Relaxed structures: Ru3Ni2Al5

In Ru3Ni2Al5, a fraction x of the Ni atoms was replaced by Cu. Every composition used one cell of 10 atoms with 2 of these sites, and the atoms and the lattice relaxed.

Ru3CuNiAl5 (Pm), relaxed in PBEsol (VASP):
{"group": "Pm", "cell": {"a": 6.471, "b": 3.032, "c": 6.556, "beta": 91.16}, "sites": [["Al", "1a", 0.1982, 0, 0.6085], ["Al", "1a", 0.4142, 0, 0.1965], ["Al", "1a", 0.5969, 0, 0.8013], ["Al", "1a", 0.793, 0, 0.4056], ["Al", "1a", 0.9971, 0, 0.9867], ["Cu", "1b", 0.1017, 0.5, 0.3012], ["Ni", "1b", 0.8983, 0.5, 0.6932], ["Ru", "1b", 0.2897, 0.5, 0.9079], ["Ru", "1b", 0.4933, 0.5, 0.5], ["Ru", "1b", 0.7175, 0.5, 0.099]]}
